Relaxed structures: Y2Sc3N5

The amount of Zr in Y2Sc3N5 was varied, by putting it in place of one Y atom in cells of 30 and 20 atoms. In each cell the atoms and the lattice relaxed.

Zr substituting for Y in Y2Sc3N5 (C2/m), 16.7% Zr, relaxed in PBEsol (VASP):
30
Lattice="5.1531 0 -5.1379 5.1623 0 5.1471 -0.0046 -6.9392 -5.1425" pbc="T T T"
Y 4.631 -4.616 -6.672
N 6.787 -4.634 -5.684
N 3.515 -4.633 -4.598
Sc 8.738 -4.638 -4.634
Sc 3.58 -2.301 -4.639
N 0.546 -4.629 -3.655
N 5.704 -2.31 -3.651
Y 5.677 -4.626 -3.605
Y 5.682 0 -3.599
Sc 2.578 -4.625 -2.572
N 7.74 -4.634 -2.569
N 2.582 -2.305 -2.574
Sc 7.736 -2.314 -2.568
Sc 2.566 0 -2.557
N 4.613 -4.712 -1.484
Y 4.635 -2.323 -1.53
N 9.771 -2.227 -1.479
N 4.614 0 -1.468
N 1.559 0 -0.578
Sc 6.729 -4.636 -0.498
Sc 1.571 -2.303 -0.503
N 6.792 -2.306 -0.541
Sc 6.737 0 -0.507
N 3.519 -2.306 0.544
Sc 3.592 0 0.512
N 8.722 0 0.48
Y 5.681 -2.313 1.537
N 5.657 0 1.58
N 2.648 0 2.613
Zr 4.626 0 3.606

Zr substituting for Y in Y2Sc3N5 (C2/m), 25% Zr, relaxed in PBEsol (VASP):
20
Lattice="-0.0057 2.3042 -5.1347 -5.1448 -2.3045 -0.0058 -5.1397 4.6104 5.1299" pbc="T T T"
Y -4.618 0 -3.606
N -7.717 2.302 -2.572
Sc -2.57 2.306 -2.567
N -5.683 -0.074 -1.496
Y -5.663 2.306 -1.538
N -3.514 2.31 -0.556
Sc -3.576 -0.008 -0.511
Sc -3.576 4.618 -0.516
Sc -6.713 -0.008 0.492
N -1.583 -0.006 0.467
N -6.788 2.316 0.533
Sc -6.706 4.616 0.503
N -4.584 -0.003 1.481
Y -4.626 2.305 1.525
N -4.653 4.613 1.568
Sc -7.725 2.304 2.563
N -7.646 4.614 2.589
Zr -5.675 4.608 3.594
N -5.689 2.379 3.655
N -8.73 2.302 4.552
